Crystal record: Ba2Ga3Ge (Imm2)

Ba2Ga3Ge was derived from BaSi2 (P6/mmm) by replacing 25% of the Si by Ge in an ordered pattern, then replacing Si by Ga.

How was it computed?
The geometry is from PBEsol (VASP, 520 eV cutoff) under symmetry constraints.

Computing times, on virtual CPUs of a shared Intel Xeon server
Method | k-points | One run
PBEsol (VASP) | 9×9×9 | 5.5 min on 2 CPUs
MS-B86bl (VASP) | 9×9×9 | 4.2 min on 6 CPUs
One run is the wall time to compute the 6-atom cell from scratch, at fixed geometry with those k-points, plus any analysis of its bands, orbitals and charges, which differs between methods.

The density of states is a broadened average over interpolated bands, and can be 20% or more from the value at the Fermi level itself.

Where are the atoms?
data_Ba2Ga3Ge
_symmetry_space_group_name_H-M 'Imm2'
_symmetry_Int_Tables_number 44
_cell_length_a 4.357
_cell_length_b 10.02
_cell_length_c 7.527
_cell_angle_alpha 90
_cell_angle_beta 90
_cell_angle_gamma 90
loop_
_atom_site_label
_atom_site_fract_x
_atom_site_fract_y
_atom_site_fract_z
Ge1 0.5 0 0.1649
Ga1 0 0 0.6689
Ga2 0 0 0.3384
Ga3 0 0.5 0.3285
Ba1 0 0.2468 0.9997

What does the calculation predict?
Method | Formation energy (eV/atom) | Volume per atom (Å³) | Density of states at E_F (states/eV per atom)
PBEsol | −0.552 | 27.38 | 0.59

It has no band gap in PBEsol, and the states at the Fermi level are mainly Ga p and Ba d. The machine-learned potential PET-OMAD-S has no result, as it relaxes the parent to another structure.